Relaxed structures: Mg2Ge

Films of Mg2Ge with (311) faces were cut to different thicknesses. Each has the bulk's composition, and bare surfaces. The in-plane lattice was held at the bulk's, and all atoms relaxed.

The (311) surface of Mg2Ge (Fm-3m), 5.8 Å film, relaxed in r2SCAN (our DFT code):
9
Lattice="7.7978 0 0 -1.2996 4.3104 0 0 0 17.7971" pbc="T T F"
Ge 2.709 3.168 6.442
Mg 0.395 2.47 7.074
Mg 3.249 0.98 7.894
Mg 4.726 3.776 7.916
Ge 6.498 1.959 8.899
Mg 0.472 0.142 9.881
Mg 1.95 2.939 9.903
Mg 4.803 1.448 10.723
Ge 2.489 0.751 11.355

The (311) surface of Mg2Ge (Fm-3m), 5.8 Å film, relaxed in PBEsol (our DFT code):
9
Lattice="7.7944 0 0 -1.2991 4.3085 0 0 0 17.7971" pbc="T T F"
Ge 2.719 3.17 6.41
Mg 0.397 2.47 7.064
Mg 3.24 0.977 7.889
Mg 4.718 3.773 7.926
Ge 6.495 1.958 8.899
Mg 0.478 0.144 9.871
Mg 1.956 2.94 9.908
Mg 4.799 1.447 10.733
Ge 2.477 0.747 11.387

The (311) surface of Mg2Ge (Fm-3m), 5.8 Å film, relaxed in PBEsol+D3(BJ) (VASP):
9
Lattice="7.7021 0 0 -1.2837 4.2575 0 0 0 17.7971" pbc="T T F"
Ge 2.692 3.134 6.384
Mg 0.377 2.436 7.042
Mg 3.208 0.967 7.898
Mg 4.68 3.733 7.9
Ge 6.418 1.935 8.899
Mg 0.454 0.137 9.897
Mg 1.926 2.903 9.899
Mg 4.758 1.435 10.755
Ge 2.443 0.737 11.413

The (311) surface of Mg2Ge (Fm-3m), 9.6 Å film, relaxed in r2SCAN (our DFT code):
15
Lattice="7.7978 0 0 -1.2996 4.3104 0 0 0 21.6348" pbc="T T F"
Mg 0.207 2.414 6.683
Ge 2.62 3.141 6.848
Mg 5.011 3.862 7.561
Mg 3.71 1.119 8.227
Ge 6.501 1.96 8.859
Mg 1.431 2.782 9.362
Mg 0.086 0.026 10.371
Ge 2.599 0.784 10.817
Mg 5.113 1.541 11.264
Mg 2.468 3.095 12.273
Ge 5.196 3.918 12.775
Mg 1.489 0.449 13.408
Mg 6.686 2.016 14.073
Ge 1.279 2.737 14.786
Mg 3.692 3.464 14.952

The (311) surface of Mg2Ge (Fm-3m), 9.6 Å film, relaxed in PBEsol (our DFT code):
15
Lattice="7.7944 0 0 -1.2991 4.3085 0 0 0 21.6348" pbc="T T F"
Mg 0.192 2.408 6.663
Ge 2.628 3.143 6.822
Mg 5.051 3.873 7.511
Mg 3.742 1.128 8.257
Ge 6.493 1.958 8.86
Mg 1.429 2.781 9.352
Mg 0.077 0.023 10.361
Ge 2.598 0.783 10.817
Mg 5.119 1.543 11.274
Mg 2.468 3.094 12.283
Ge 5.199 3.918 12.775
Mg 1.454 0.438 13.378
Mg 6.641 2.002 14.124
Ge 1.269 2.733 14.813
Mg 3.706 3.467 14.972

The (311) surface of Mg2Ge (Fm-3m), 9.6 Å film, relaxed in PBEsol+D3(BJ) (VASP):
15
Lattice="7.7021 0 0 -1.2837 4.2575 0 0 0 21.6348" pbc="T T F"
Mg 0.171 2.374 6.663
Ge 2.601 3.107 6.832
Mg 5.022 3.836 7.5
Mg 3.723 1.123 8.303
Ge 6.416 1.935 8.88
Mg 1.396 2.743 9.36
Mg 0.063 0.019 10.361
Ge 2.567 0.774 10.817
Mg 5.072 1.529 11.274
Mg 2.455 3.063 12.275
Ge 5.137 3.871 12.755
Mg 1.411 0.426 13.332
Mg 6.531 1.969 14.135
Ge 1.25 2.699 14.803
Mg 3.68 3.432 14.972

The (311) surface of Mg2Ge (Fm-3m), 13.4 Å film, relaxed in r2SCAN (our DFT code):
21
Lattice="7.7978 0 0 -1.2996 4.3104 0 0 0 25.4725" pbc="T T F"
Mg 0.227 2.419 6.703
Ge 2.608 3.138 6.896
Mg 4.969 3.849 7.592
Mg 3.669 1.106 8.196
Ge 6.502 1.961 8.826
Mg 1.438 2.785 9.399
Mg 0.076 0.023 10.317
Ge 2.615 0.788 10.84
Mg 5.161 1.556 11.261
Mg 2.587 3.131 12.281
Ge 5.199 3.919 12.736
Mg 1.312 0.395 13.191
Mg 6.536 1.971 14.211
Ge 1.284 2.738 14.633
Mg 3.823 3.504 15.156
Mg 2.461 0.742 16.073
Ge 5.194 1.566 16.647
Mg 0.23 2.42 17.277
Mg 5.428 3.988 17.881
Ge 1.291 0.389 18.577
Mg 3.672 1.107 18.769

The (311) surface of Mg2Ge (Fm-3m), 13.4 Å film, relaxed in PBEsol (our DFT code):
21
Lattice="7.7944 0 0 -1.2991 4.3085 0 0 0 25.4725" pbc="T T F"
Mg 0.208 2.413 6.664
Ge 2.623 3.141 6.863
Mg 5.036 3.869 7.501
Mg 3.732 1.125 8.248
Ge 6.496 1.959 8.822
Mg 1.424 2.78 9.378
Mg 0.064 0.019 10.307
Ge 2.615 0.788 10.832
Mg 5.167 1.558 11.264
Mg 2.586 3.13 12.28
Ge 5.196 3.917 12.736
Mg 1.311 0.395 13.193
Mg 6.525 1.967 14.208
Ge 1.282 2.737 14.641
Mg 3.833 3.506 15.166
Mg 2.473 0.746 16.095
Ge 5.196 1.567 16.65
Mg 0.165 2.4 17.225
Mg 5.356 3.965 17.972
Ge 1.275 0.384 18.609
Mg 3.689 1.112 18.808

The (311) surface of Mg2Ge (Fm-3m), 13.4 Å film, relaxed in PBEsol+D3(BJ) (VASP):
21
Lattice="7.7021 0 0 -1.2837 4.2575 0 0 0 25.4725" pbc="T T F"
Mg 0.18 2.377 6.672
Ge 2.594 3.104 6.888
Mg 5.015 3.834 7.499
Mg 3.726 1.123 8.331
Ge 6.418 1.935 8.867
Mg 1.384 2.74 9.398
Mg 0.05 0.015 10.337
Ge 2.581 0.778 10.848
Mg 5.11 1.541 11.287
Mg 2.556 3.093 12.278
Ge 5.135 3.87 12.736
Mg 1.295 0.39 13.194
Mg 6.443 1.943 14.186
Ge 1.27 2.705 14.625
Mg 3.801 3.468 15.136
Mg 2.467 0.744 16.074
Ge 5.136 1.548 16.606
Mg 0.125 2.36 17.141
Mg 5.254 3.906 17.973
Ge 1.257 0.379 18.584
Mg 3.671 1.107 18.801

The (311) surface of Mg2Ge (Fm-3m), 17.3 Å film, relaxed in r2SCAN (our DFT code):
27
Lattice="7.7978 0 0 -1.2996 4.3104 0 0 0 29.3102" pbc="T T F"
Mg 0.252 2.427 6.759
Ge 2.614 3.139 6.894
Mg 4.931 3.838 7.684
Mg 3.61 1.088 8.139
Ge 6.513 1.964 8.828
Mg 1.469 2.794 9.429
Mg 0.095 0.029 10.326
Ge 2.615 0.789 10.869
Mg 5.156 1.554 11.226
Mg 2.596 3.134 12.302
Ge 5.205 3.92 12.698
Mg 1.309 0.395 13.224
Mg 6.499 1.96 14.142
Ge 1.3 2.743 14.655
Mg 3.898 3.526 15.168
Mg 2.59 0.781 16.086
Ge 5.192 1.566 16.612
Mg 0.004 2.352 17.008
Mg 5.241 3.931 18.084
Ge 1.284 0.387 18.441
Mg 3.804 1.147 18.984
Mg 1.131 2.692 19.881
Ge 3.884 3.522 20.482
Mg 0.289 0.087 21.171
Mg 5.466 1.648 21.627
Ge -0.015 2.347 22.416
Mg 2.347 3.059 22.551

The (311) surface of Mg2Ge (Fm-3m), 17.3 Å film, relaxed in PBEsol (our DFT code):
27
Lattice="7.7944 0 0 -1.2991 4.3085 0 0 0 29.3102" pbc="T T F"
Mg 0.216 2.415 6.664
Ge 2.626 3.142 6.887
Mg 5.046 3.872 7.495
Mg 3.74 1.128 8.263
Ge 6.502 1.96 8.812
Mg 1.424 2.78 9.391
Mg 0.07 0.021 10.299
Ge 2.614 0.788 10.852
Mg 5.17 1.559 11.236
Mg 2.596 3.133 12.288
Ge 5.205 3.919 12.695
Mg 1.309 0.395 13.217
Mg 6.498 1.959 14.154
Ge 1.299 2.742 14.655
Mg 3.895 3.524 15.157
Mg 2.588 0.78 16.093
Ge 5.188 1.564 16.615
Mg 0.002 2.351 17.022
Mg 5.223 3.925 18.074
Ge 1.283 0.387 18.458
Mg 3.827 1.154 19.011
Mg 1.174 2.704 19.92
Ge 3.89 3.523 20.499
Mg 0.157 0.047 21.047
Mg 5.347 1.612 21.815
Ge -0.028 2.342 22.423
Mg 2.382 3.068 22.647

The (311) surface of Mg2Ge (Fm-3m), 17.3 Å film, relaxed in PBEsol+D3(BJ) (VASP):
27
Lattice="7.7021 0 0 -1.2837 4.2575 0 0 0 29.3102" pbc="T T F"
Mg 0.181 2.377 6.699
Ge 2.594 3.104 6.932
Mg 5.026 3.838 7.513
Mg 3.732 1.125 8.373
Ge 6.417 1.935 8.882
Mg 1.379 2.738 9.432
Mg 0.047 0.014 10.348
Ge 2.576 0.777 10.886
Mg 5.111 1.541 11.287
Mg 2.563 3.095 12.307
Ge 5.14 3.872 12.724
Mg 1.29 0.389 13.234
Mg 6.42 1.936 14.166
Ge 1.284 2.709 14.655
Mg 3.849 3.483 15.144
Mg 2.561 0.772 16.076
Ge 5.129 1.547 16.586
Mg 0.004 2.324 17.003
Mg 5.158 3.877 18.023
Ge 1.275 0.384 18.424
Mg 3.804 1.147 18.962
Mg 1.188 2.681 19.878
Ge 3.853 3.484 20.429
Mg 0.119 0.036 20.937
Mg 5.243 1.581 21.797
Ge -0.027 2.314 22.378
Mg 2.386 3.042 22.611
